Hexagonal TaWMo2P4 from first principles

This crystal was modelled from TaWMo2N4 (P3m1; itself made from WN by substitution) by replacing N by C, then replacing C by P.

Method
Structure relaxed by PBEsol in the program VASP. Relaxed separately: the machine-learned potential SevenNet-l3i5.

Computing times, on virtual CPUs of a shared server
Method | k-points | One run
PBEsol (VASP) | 10×10×4 | 3 min on 1 CPU
r2SCAN (VASP) | 10×10×4 | 2.8 min on 2 CPUs
SevenNet-l3i5 | n/a | under 1 s on 1 CPU
One run is the wall time to compute the 8-atom cell from scratch, at fixed geometry with those k-points, plus any analysis of its bands, orbitals and charges, which differs between methods.

A machine-learned potential finds that this structure, once disturbed, distorts and gains at least 289 meV per atom. The density of states is a broadened average over interpolated bands, and can be 20% or more from the value at the Fermi level itself. The formation energy's elemental references include orthorhombic P.

Structure
The crystal is hexagonal (P-6m2). Its primitive cell in POSCAR format:
TaWMo2P4
1.0
3.5456 -2.0471 0
-3.5456 -2.0471 0
0 0 -9.7983
P Mo Ta W
4 2 1 1
Direct
0.6667 0.3333 0.0312
0 0 0.7852
0.6667 0.3333 0.5312
0 0 0.2773
0.6667 0.3333 0.7727
0.6667 0.3333 0.2898
0 0 0.5312
0 0 0.0312

Stability
At 0 K, SevenNet-l3i5 finds it unstable, with imaginary vibration at the zone centre (down to 140i cm⁻¹).

Properties
Method | Formation energy (eV/atom) | Volume per atom (Å³) | Density of states at E_F (states/eV per atom)
PBEsol | −0.062 | 17.78 | 0.81
SevenNet-l3i5 | −0.226 | 18.21 | n/a

It has no band gap in PBEsol, and the states at the Fermi level are mainly Mo d and W d.